Crystal record: Co2RhNiAgAl5 (Amm2)

This crystal was built from Co2PtNi2Al5 (Amm2; itself made from NiAl by substitution) by replacing Pt by Rh, then replacing 50% of the Ni by Ag in an ordered pattern.

Method
Structure relaxed by r2SCAN in the program VASP. Relaxed separately: the machine-learned potential MACE-MPA-0.

Computing times, on virtual CPUs of a shared Intel Xeon server
Method | k-points | One run
r2SCAN (VASP) | 11×8×8 | not given
r2SCAN (GPAW) | 11×8×8 | 14 min on 8 CPUs
SCAN (VASP) | 11×8×8 | not given
MACE-MPA-0 | n/a | under 1 s on 1 CPU
One run is the wall time to compute the 10-atom cell from scratch, at fixed geometry with those k-points, plus any analysis of its bands, orbitals and charges, which differs between methods.

The properties listed below are for a state with no moment on Co or Ni. The density of states is a broadened average over interpolated bands, and can be 20% or more from the value at the Fermi level itself.

Properties
Method | Formation energy (eV/atom) | Volume per atom (Å³) | Bulk modulus (GPa) | Density of states within 0.4 eV of E_F (states/eV per atom)
r2SCAN | −0.548 | 12.68 | n/a | 0.38
MACE-MPA-0 | −0.559 | 12.96 | 165 | n/a

It has no band gap in r2SCAN.

Stability
At 0 K, MACE-MPA-0 finds no imaginary vibration in a supercell of 80 atoms.

Structure
The crystal is orthorhombic (Amm2). Its primitive cell in POSCAR format:
Co2RhNiAgAl5
1.0
0 -2.9009 0
0 0 4.1738
-10.475 0 -2.0869
Al Co Ag Ni Rh
5 2 1 1 1
Direct
0.5 0.8905 0.781
0.5 0.2988 0.5976
0.5 0.7042 0.4085
0.5 0.1124 0.2247
0.5 0.4931 0.9862
0 0.7974 0.5948
0 0.2049 0.4099
0 0.0025 0.0049
0 0.3939 0.7878
0 0.6024 0.2047